Ge2InBiTe5 (P-3m1)

Ge2InBiTe5 was modelled from Ge2InSbTe5 (P3m1) by rearranging the In and Sb atoms into a pattern of space group P-3m1, then replacing Sb by Bi.

VASP relaxed the cell in rev-vdW-DF2, with PBE PAW potentials (Ge_d, In_d, Te, Bi_d), a 500 eV cutoff, Gaussian smearing of 0.1 eV. That geometry also served for r2SCAN (VASP).

Computing times, on virtual CPUs of a shared server
Method | k-points | One run
rev-vdW-DF2 (VASP) | 9×9×1 | 3.2 min on 16 CPUs
r2SCAN (VASP) | 9×9×1 | 22 min on 6 CPUs
One run is the wall time to compute the 18-atom cell from scratch, at fixed geometry with those k-points, plus any analysis of its bands, orbitals and charges, which differs between methods.

The density of states is a broadened average over interpolated bands, and can be 20% or more from the value at the Fermi level itself.

Method | Formation energy (eV/atom) | Volume per atom (Å³) | Density of states within 0.4 eV of E_F (states/eV per atom)
rev-vdW-DF2 | −0.164 | 30.39 | 0.23
r2SCAN | n/a | n/a | 0.19

It has no band gap in rev-vdW-DF2.

The crystal is trigonal (P-3m1). Its primitive cell in extended XYZ format, in Å:
18
Lattice="-2.1299 3.6891 0 -2.1299 -3.6891 0 0 0 34.8136" pbc="T T T"
Ge 0 0 5.659
Ge 0 0 23.523
Ge 0 0 11.291
Ge 0 0 29.154
In -2.13 -1.23 1.912
In -2.13 1.23 32.901
Bi -2.13 -1.23 19.531
Bi -2.13 1.23 15.283
Te -2.13 -1.23 7.084
Te -2.13 -1.23 24.938
Te -2.13 1.23 9.876
Te -2.13 1.23 27.73
Te 0 0 0
Te 0 0 17.407
Te -2.13 -1.23 13.45
Te -2.13 -1.23 31.284
Te -2.13 1.23 3.53
Te -2.13 1.23 21.364